Crystal record: InAl2NAs2 (I-4m2)

The starting structure is that of AlAs (F-43m), with 1/3 of the Al replaced by In and 1/3 of the As replaced by N in one ordered arrangement.

How was it computed?
We optimised the atoms and lattice with plane-wave PBE in VASP, keeping the symmetry. For comparison we relaxed it with the machine-learned potential PET-OMat-S.

Computing times, on virtual CPUs of a shared server
Method | k-points | One run
PBE (VASP) | 9×9×9 | 4.6 min on 1 CPU
r2SCAN (VASP) | 9×9×9 | 16 min on 1 CPU
PET-OMat-S | n/a | under 1 s on 1 CPU
One run is the wall time to compute the 6-atom cell from scratch, at fixed geometry with those k-points, plus any analysis of its bands, orbitals and charges, which differs between methods.

Where are the atoms?
data_InAl2NAs2
_symmetry_space_group_name_H-M 'I-4m2'
_symmetry_Int_Tables_number 119
_cell_length_a 3.862
_cell_length_b 3.862
_cell_length_c 15.806
_cell_angle_alpha 90
_cell_angle_beta 90
_cell_angle_gamma 90
loop_
_atom_site_label
_atom_site_fract_x
_atom_site_fract_y
_atom_site_fract_z
N1 0.5 0 0.25
Al1 0 0 0.2979
As1 0 0.5 0.109
In1 0 0 0

Al has 2 As at 2.43 and 2 N at 2.07 Å; In has 4 As at 2.59 Å.

What does the calculation predict?
Property | Method and value
Formation energy (eV/atom) | PBE gives −0.330, PET-OMat-S gives −0.351
Volume per atom (Å³) | PBE gives 19.64, PET-OMat-S gives 19.67
Bulk modulus (GPa) | PET-OMat-S gives 80
Shear modulus (GPa) | PET-OMat-S gives 36
Highest TO phonon at Γ (cm⁻¹) | PET-OMat-S gives 434

It has no band gap in PBE.

What is known of its stability?
At 0 K, local-orbital LDA in the program CP2K finds no imaginary vibration at the zone centre.